Relaxed structures: LaTaO4

Shear strain was applied to LaTaO4 between [100] and [010]. The strain is the decrease of the right angle between them, in hundredths of a radian. Indices refer to the conventional cell of the ordered crystal (Cmc21). Only the atoms relaxed in the strained cells.

LaTaO4 (Cmc21), +1.2% shear strain between [100] and [010], relaxed in PBE (VASP):
{"group": "P2_1", "cell": {"a": 3.972, "b": 5.665, "c": 7.732, "beta": 104.19}, "sites": [["La", "2a", 0.1778, 0.3319, 0.3514], ["O", "2a", 0.0903, 0.7486, 0.1774], ["O", "2a", 0.3017, 0.0739, 0.6032], ["O", "2a", 0.3353, 0.5511, 0.6726], ["O", "2a", 0.4748, 0.9448, 0.9432], ["Ta", "2a", 0.4113, 0.2832, 0.8307]]}

LaTaO4 (Cmc21), +2.4% shear strain between [100] and [010], relaxed in PBE (VASP):
{"group": "P2_1", "cell": {"a": 3.972, "b": 5.665, "c": 7.71, "beta": 103.55}, "sites": [["La", "2a", 0.1798, 0.3318, 0.3514], ["O", "2a", 0.0918, 0.7487, 0.1774], ["O", "2a", 0.3019, 0.0739, 0.6032], ["O", "2a", 0.3343, 0.5511, 0.6726], ["O", "2a", 0.4779, 0.9447, 0.9431], ["Ta", "2a", 0.4074, 0.2832, 0.8307]]}

LaTaO4 (Cmc21), +3.6% shear strain between [100] and [010], relaxed in PBE (VASP):
{"group": "P2_1", "cell": {"a": 3.973, "b": 5.665, "c": 7.687, "beta": 102.9}, "sites": [["La", "2a", 0.1817, 0.3318, 0.3514], ["O", "2a", 0.0933, 0.7488, 0.1773], ["O", "2a", 0.3021, 0.0738, 0.6033], ["O", "2a", 0.3333, 0.5512, 0.6728], ["O", "2a", 0.481, 0.9446, 0.943], ["Ta", "2a", 0.4038, 0.2832, 0.8308]]}
